Relaxed structures: Ga4Al3PAs6

A uniaxial stress strained Ga4Al3PAs6 along [0001]. Positive strain is tensile. Indices refer to the conventional cell of the ordered crystal (R3m). The atoms and the rest of the lattice relaxed, so that the only stress is the imposed one.

Ga4Al3PAs6 (R3m), -3% uniaxial strain along [0001], relaxed in HSE06:
{"group": "R3m", "cell": {"a": 4.021, "c": 66.478}, "sites": [["Al", "3a", 0, 0, 0.1064], ["Al", "3a", 0, 0, 0.2504], ["Al", "3a", 0, 0, 0.6771], ["As", "3a", 0, 0, 0.1429], ["As", "3a", 0, 0, 0.2868], ["As", "3a", 0, 0, 0.4284], ["As", "3a", 0, 0, 0.5723], ["As", "3a", 0, 0, 0.7136], ["As", "3a", 0, 0, 0.8576], ["Ga", "3a", 0, 0, 0.3919], ["Ga", "3a", 0, 0, 0.5358], ["Ga", "3a", 0, 0, 0.8212], ["Ga", "3a", 0, 0, 0.9652], ["P", "3a", 0, 0, 0.0005]]}

Ga4Al3PAs6 (R3m), -3% uniaxial strain along [0001], relaxed in PBEsol:
{"group": "R3m", "cell": {"a": 4.011, "c": 66.258}, "sites": [["Al", "3a", 0, 0, 0.3229], ["Al", "3a", 0, 0, 0.7496], ["Al", "3a", 0, 0, 0.8936], ["As", "3a", 0, 0, 0.1424], ["As", "3a", 0, 0, 0.2864], ["As", "3a", 0, 0, 0.4277], ["As", "3a", 0, 0, 0.5716], ["As", "3a", 0, 0, 0.7132], ["As", "3a", 0, 0, 0.8571], ["Ga", "3a", 0, 0, 0.0348], ["Ga", "3a", 0, 0, 0.1788], ["Ga", "3a", 0, 0, 0.4642], ["Ga", "3a", 0, 0, 0.6081], ["P", "3a", 0, 0, 0.9995]]}

Ga4Al3PAs6 (R3m), -3% uniaxial strain along [0001], relaxed in r2SCAN:
{"group": "R3m", "cell": {"a": 4.014, "c": 66.345}, "sites": [["Al", "3a", 0, 0, 0.3229], ["Al", "3a", 0, 0, 0.7497], ["Al", "3a", 0, 0, 0.8936], ["As", "3a", 0, 0, 0.1424], ["As", "3a", 0, 0, 0.2864], ["As", "3a", 0, 0, 0.4277], ["As", "3a", 0, 0, 0.5716], ["As", "3a", 0, 0, 0.7132], ["As", "3a", 0, 0, 0.8571], ["Ga", "3a", 0, 0, 0.0348], ["Ga", "3a", 0, 0, 0.1788], ["Ga", "3a", 0, 0, 0.4642], ["Ga", "3a", 0, 0, 0.608], ["P", "3a", 0, 0, 0.9995]]}

Ga4Al3PAs6 (R3m), -1.5% uniaxial strain along [0001], relaxed in HSE06:
{"group": "R3m", "cell": {"a": 4.009, "c": 67.506}, "sites": [["Al", "3a", 0, 0, 0.3227], ["Al", "3a", 0, 0, 0.7495], ["Al", "3a", 0, 0, 0.8934], ["As", "3a", 0, 0, 0.1426], ["As", "3a", 0, 0, 0.2866], ["As", "3a", 0, 0, 0.4278], ["As", "3a", 0, 0, 0.5718], ["As", "3a", 0, 0, 0.7133], ["As", "3a", 0, 0, 0.8573], ["Ga", "3a", 0, 0, 0.0346], ["Ga", "3a", 0, 0, 0.1787], ["Ga", "3a", 0, 0, 0.464], ["Ga", "3a", 0, 0, 0.608], ["P", "3a", 0, 0, 0.9997]]}

Ga4Al3PAs6 (R3m), -1.5% uniaxial strain along [0001], relaxed in PBEsol:
{"group": "R3m", "cell": {"a": 3.998, "c": 67.283}, "sites": [["Al", "3a", 0, 0, 0.3228], ["Al", "3a", 0, 0, 0.7495], ["Al", "3a", 0, 0, 0.8934], ["As", "3a", 0, 0, 0.1426], ["As", "3a", 0, 0, 0.2865], ["As", "3a", 0, 0, 0.4279], ["As", "3a", 0, 0, 0.5718], ["As", "3a", 0, 0, 0.7133], ["As", "3a", 0, 0, 0.8572], ["Ga", "3a", 0, 0, 0.0346], ["Ga", "3a", 0, 0, 0.1786], ["Ga", "3a", 0, 0, 0.4641], ["Ga", "3a", 0, 0, 0.608], ["P", "3a", 0, 0, 0.9997]]}

Ga4Al3PAs6 (R3m), -1.5% uniaxial strain along [0001], relaxed in r2SCAN:
{"group": "R3m", "cell": {"a": 4.002, "c": 67.371}, "sites": [["Al", "3a", 0, 0, 0.3227], ["Al", "3a", 0, 0, 0.7495], ["Al", "3a", 0, 0, 0.8934], ["As", "3a", 0, 0, 0.1426], ["As", "3a", 0, 0, 0.2865], ["As", "3a", 0, 0, 0.4279], ["As", "3a", 0, 0, 0.5718], ["As", "3a", 0, 0, 0.7134], ["As", "3a", 0, 0, 0.8572], ["Ga", "3a", 0, 0, 0.0347], ["Ga", "3a", 0, 0, 0.1786], ["Ga", "3a", 0, 0, 0.4641], ["Ga", "3a", 0, 0, 0.6079], ["P", "3a", 0, 0, 0.9997]]}

Ga4Al3PAs6 (R3m), +1.5% uniaxial strain along [0001], relaxed in HSE06:
{"group": "R3m", "cell": {"a": 3.986, "c": 69.562}, "sites": [["Al", "3a", 0, 0, 0.3225], ["Al", "3a", 0, 0, 0.7492], ["Al", "3a", 0, 0, 0.8932], ["As", "3a", 0, 0, 0.1428], ["As", "3a", 0, 0, 0.2868], ["As", "3a", 0, 0, 0.4281], ["As", "3a", 0, 0, 0.5721], ["As", "3a", 0, 0, 0.7135], ["As", "3a", 0, 0, 0.8575], ["Ga", "3a", 0, 0, 0.0344], ["Ga", "3a", 0, 0, 0.1784], ["Ga", "3a", 0, 0, 0.4638], ["Ga", "3a", 0, 0, 0.6077], ["P", "3a", 0, 0, 0]]}

Ga4Al3PAs6 (R3m), +1.5% uniaxial strain along [0001], relaxed in PBEsol:
{"group": "R3m", "cell": {"a": 3.975, "c": 69.332}, "sites": [["Al", "3a", 0, 0, 0.1068], ["Al", "3a", 0, 0, 0.2508], ["Al", "3a", 0, 0, 0.6775], ["As", "3a", 0, 0, 0.1426], ["As", "3a", 0, 0, 0.2865], ["As", "3a", 0, 0, 0.4279], ["As", "3a", 0, 0, 0.5718], ["As", "3a", 0, 0, 0.7132], ["As", "3a", 0, 0, 0.8572], ["Ga", "3a", 0, 0, 0.3923], ["Ga", "3a", 0, 0, 0.5361], ["Ga", "3a", 0, 0, 0.8216], ["Ga", "3a", 0, 0, 0.9656], ["P", "3a", 0, 0, 0]]}

Ga4Al3PAs6 (R3m), +1.5% uniaxial strain along [0001], relaxed in r2SCAN:
{"group": "R3m", "cell": {"a": 3.98, "c": 69.422}, "sites": [["Al", "3a", 0, 0, 0.1068], ["Al", "3a", 0, 0, 0.2507], ["Al", "3a", 0, 0, 0.6775], ["As", "3a", 0, 0, 0.1426], ["As", "3a", 0, 0, 0.2864], ["As", "3a", 0, 0, 0.428], ["As", "3a", 0, 0, 0.5718], ["As", "3a", 0, 0, 0.7133], ["As", "3a", 0, 0, 0.8572], ["Ga", "3a", 0, 0, 0.3923], ["Ga", "3a", 0, 0, 0.5361], ["Ga", "3a", 0, 0, 0.8216], ["Ga", "3a", 0, 0, 0.9656], ["P", "3a", 0, 0, 0]]}

Ga4Al3PAs6 (R3m), +3% uniaxial strain along [0001], relaxed in HSE06:
{"group": "R3m", "cell": {"a": 3.977, "c": 70.59}, "sites": [["Al", "3a", 0, 0, 0.1069], ["Al", "3a", 0, 0, 0.2509], ["Al", "3a", 0, 0, 0.6776], ["As", "3a", 0, 0, 0.1425], ["As", "3a", 0, 0, 0.2864], ["As", "3a", 0, 0, 0.4278], ["As", "3a", 0, 0, 0.5718], ["As", "3a", 0, 0, 0.7131], ["As", "3a", 0, 0, 0.8571], ["Ga", "3a", 0, 0, 0.3923], ["Ga", "3a", 0, 0, 0.5363], ["Ga", "3a", 0, 0, 0.8217], ["Ga", "3a", 0, 0, 0.9657], ["P", "3a", 0, 0, 0.9999]]}

Ga4Al3PAs6 (R3m), +3% uniaxial strain along [0001], relaxed in PBEsol:
{"group": "R3m", "cell": {"a": 3.964, "c": 70.357}, "sites": [["Al", "3a", 0, 0, 0.1069], ["Al", "3a", 0, 0, 0.2509], ["Al", "3a", 0, 0, 0.6776], ["As", "3a", 0, 0, 0.1425], ["As", "3a", 0, 0, 0.2864], ["As", "3a", 0, 0, 0.4278], ["As", "3a", 0, 0, 0.5717], ["As", "3a", 0, 0, 0.7132], ["As", "3a", 0, 0, 0.8571], ["Ga", "3a", 0, 0, 0.3924], ["Ga", "3a", 0, 0, 0.5362], ["Ga", "3a", 0, 0, 0.8217], ["Ga", "3a", 0, 0, 0.9657], ["P", "3a", 0, 0, 0.9999]]}

Ga4Al3PAs6 (R3m), +3% uniaxial strain along [0001], relaxed in r2SCAN:
{"group": "R3m", "cell": {"a": 3.97, "c": 70.448}, "sites": [["Al", "3a", 0, 0, 0.3224], ["Al", "3a", 0, 0, 0.7492], ["Al", "3a", 0, 0, 0.8931], ["As", "3a", 0, 0, 0.1428], ["As", "3a", 0, 0, 0.2868], ["As", "3a", 0, 0, 0.4282], ["As", "3a", 0, 0, 0.5721], ["As", "3a", 0, 0, 0.7136], ["As", "3a", 0, 0, 0.8575], ["Ga", "3a", 0, 0, 0.0344], ["Ga", "3a", 0, 0, 0.1783], ["Ga", "3a", 0, 0, 0.4638], ["Ga", "3a", 0, 0, 0.6076], ["P", "3a", 0, 0, 0.0001]]}

Ga4Al3PAs6 (R3m), +3% uniaxial strain along [0001], other dimensions held, relaxed in HSE06:
{"group": "R3m", "cell": {"a": 3.997, "c": 70.59}, "sites": [["Al", "3a", 0, 0, 0.1069], ["Al", "3a", 0, 0, 0.2508], ["Al", "3a", 0, 0, 0.6775], ["As", "3a", 0, 0, 0.1425], ["As", "3a", 0, 0, 0.2864], ["As", "3a", 0, 0, 0.4279], ["As", "3a", 0, 0, 0.5719], ["As", "3a", 0, 0, 0.7132], ["As", "3a", 0, 0, 0.8572], ["Ga", "3a", 0, 0, 0.3923], ["Ga", "3a", 0, 0, 0.5362], ["Ga", "3a", 0, 0, 0.8216], ["Ga", "3a", 0, 0, 0.9656], ["P", "3a", 0, 0, 0.9999]]}

Ga4Al3PAs6 (R3m), +3% uniaxial strain along [0001], other dimensions held, relaxed in PBEsol:
{"group": "R3m", "cell": {"a": 3.986, "c": 70.357}, "sites": [["Al", "3a", 0, 0, 0.3225], ["Al", "3a", 0, 0, 0.7492], ["Al", "3a", 0, 0, 0.8931], ["As", "3a", 0, 0, 0.1428], ["As", "3a", 0, 0, 0.2868], ["As", "3a", 0, 0, 0.4282], ["As", "3a", 0, 0, 0.5722], ["As", "3a", 0, 0, 0.7135], ["As", "3a", 0, 0, 0.8574], ["Ga", "3a", 0, 0, 0.0343], ["Ga", "3a", 0, 0, 0.1783], ["Ga", "3a", 0, 0, 0.4638], ["Ga", "3a", 0, 0, 0.6077], ["P", "3a", 0, 0, 0.0001]]}

Ga4Al3PAs6 (R3m), +3% uniaxial strain along [0001], other dimensions held, relaxed in r2SCAN:
{"group": "R3m", "cell": {"a": 3.99, "c": 70.448}, "sites": [["Al", "3a", 0, 0, 0.3224], ["Al", "3a", 0, 0, 0.7492], ["Al", "3a", 0, 0, 0.8931], ["As", "3a", 0, 0, 0.1428], ["As", "3a", 0, 0, 0.2868], ["As", "3a", 0, 0, 0.4282], ["As", "3a", 0, 0, 0.5721], ["As", "3a", 0, 0, 0.7136], ["As", "3a", 0, 0, 0.8575], ["Ga", "3a", 0, 0, 0.0344], ["Ga", "3a", 0, 0, 0.1783], ["Ga", "3a", 0, 0, 0.4638], ["Ga", "3a", 0, 0, 0.6077], ["P", "3a", 0, 0, 0.0001]]}
